Orthorhombic Co2ZrO5 from first principles

The starting structure is that of Fe2TiO5 (Cmcm), with Fe replaced by Co, and Ti replaced by Zr.

VASP relaxed the atoms and the lattice in PBE+U, with PBE PAW potentials (O, Co, Zr_sv), a 520 eV cutoff, Gaussian smearing of 0.05 eV, U = 3.32 eV on Co d and 7×7×2 k-points along the computed cell's own vectors. r2SCAN was run once at that geometry, with no U, from the same starting spins. The spins are collinear and spin–orbit coupling is left out, so no moment has an orbital part. An atom's moment is the part within a sphere round it, so the atoms' moments needn't add up to the cell's. In a test, such moments on V to Ni lay typically 0.2 to 0.4 μB from measured ordered moments. In a test, a search of spin orders like the one below ended with antiparallel spins for three in four known antiferromagnets, and with parallel ones for seven in eight ferromagnets.

Computing times, on virtual CPUs of a shared Intel Xeon server
Method | k-points | Work | Runs | Total CPU time
PBE+U (VASP) | 7×7×2 | 1 cell of 16 atoms, relaxed | 22 | 5.2 h
r2SCAN (VASP) | 7×7×2 | 1 cell of 16 atoms, fixed geometry | 1 | 37 min
A total includes any relaxation, mostly from another method's geometry, and further runs for band edges, spin states, other properties or references, whose cells and meshes can differ.

The PBE+U formation energy is against the pure elements, each relaxed by the same method but with no U on Co. It includes the fitted corrections of Wang et al. (2021) that the Materials Project uses: −0.687 eV for each O and −1.638 eV for each Co. In a test on known compounds, such values lay typically 0.05 eV per atom from measured enthalpies, and over 0.18 in one case of ten. It doesn't show whether the crystal is stable against other compounds.

Net spin moment of the 16-atom cell: PBE+U gives 0.00 μB, r2SCAN gives 0.02 μB
Formation energy: PBE+U gives −2.143 eV/atom
Volume: PBE+U gives 12.37 Å³ per atom

In PBE+U the state given has antiparallel spins that cancel, and a gap at the computed k-points. Its spins started with sizes of 4 μB on Co. The crystal was first relaxed from a start with parallel spins, and two other patterns of signs were then tried at that geometry. The lower lay 43 meV per atom of Co below the first state, so it was relaxed in its turn and is the one given. The first had parallel spins, with a net moment of 16.00 μB for this cell. An order that wasn't tried may lie lower. The same was done from low starting moments on Co, which ended 12 meV per atom higher, with no moment on Co. The relaxation kept the symmetry of the atoms and their starting spins. Any distortions of under 0.02 Å were then averaged out.

The crystal is orthorhombic (Cmcm). Its 16-atom cell in extended XYZ format, in Å:
16
Lattice="1.8483 -5.0864 0 1.8483 5.0864 0 0 0 10.5222" pbc="T T T"
O 1.848 -1.914 5.973
O 1.848 1.914 4.549
O 1.848 1.914 0.712
O 1.848 -1.914 9.81
O 1.848 -4.617 6.471
O 1.848 4.617 4.051
O 1.848 2.764 7.892
O 1.848 -2.764 2.631
O 1.848 4.617 1.21
O 1.848 -4.617 9.312
Co 1.848 -3.746 4.718
Co 1.848 3.746 5.805
Co 1.848 3.746 9.979
Co 1.848 -3.746 0.544
Zr 1.848 -3.157 7.892
Zr 1.848 3.157 2.631

Spin moments in μB, in the same order of atoms:
PBE+U: −0.22 0.22 −0.22 0.22 0.02 −0.02 0.00 0.00 0.02 −0.02 3.08 −3.08 3.08 −3.08 0.00 0.00
r2SCAN: 0.27 −0.27 0.27 −0.27 −0.02 0.02 0.00 0.00 −0.02 0.02 −3.02 3.02 −3.02 3.02 0.00 0.00